Relaxed structures: SiO2

Biaxial strain was applied to SiO2 in the (0001) plane. Positive strain is tensile. The atoms and the rest of the lattice relaxed, so that the only stress is the imposed one.

SiO2 (P6222), -2.4% biaxial strain in the (0001) plane, relaxed in PBEsol:
{"group": "P6_222", "cell": {"a": 4.958, "c": 5.714}, "sites": [["O", "6j", 0.2052, 0.4103, 0.5], ["Si", "3c", 0, 0.5, "2/3"]]}

SiO2 (P6222), -1.2% biaxial strain in the (0001) plane, relaxed in PBEsol:
{"group": "P6_222", "cell": {"a": 5.019, "c": 5.637}, "sites": [["O", "6j", 0.2065, 0.4131, 0.5], ["Si", "3c", 0, 0.5, "2/3"]]}

SiO2 (P6222), +1.2% biaxial strain in the (0001) plane, relaxed in PBEsol:
{"group": "P6_222", "cell": {"a": 5.141, "c": 5.478}, "sites": [["O", "6j", 0.2088, 0.4176, 0.5], ["Si", "3c", 0, 0.5, "2/3"]]}

SiO2 (P6222), +2.4% biaxial strain in the (0001) plane, relaxed in PBEsol:
{"group": "P6_222", "cell": {"a": 5.202, "c": 5.395}, "sites": [["O", "6j", 0.2097, 0.4194, 0.5], ["Si", "3c", 0, 0.5, "2/3"]]}

SiO2 (P6222), +2.4% biaxial strain in the (0001) plane, other dimensions held, relaxed in PBEsol:
{"group": "P6_222", "cell": {"a": 5.202, "c": 5.559}, "sites": [["O", "6j", 0.2117, 0.4235, 0.5], ["Si", "3c", 0, 0.5, "2/3"]]}
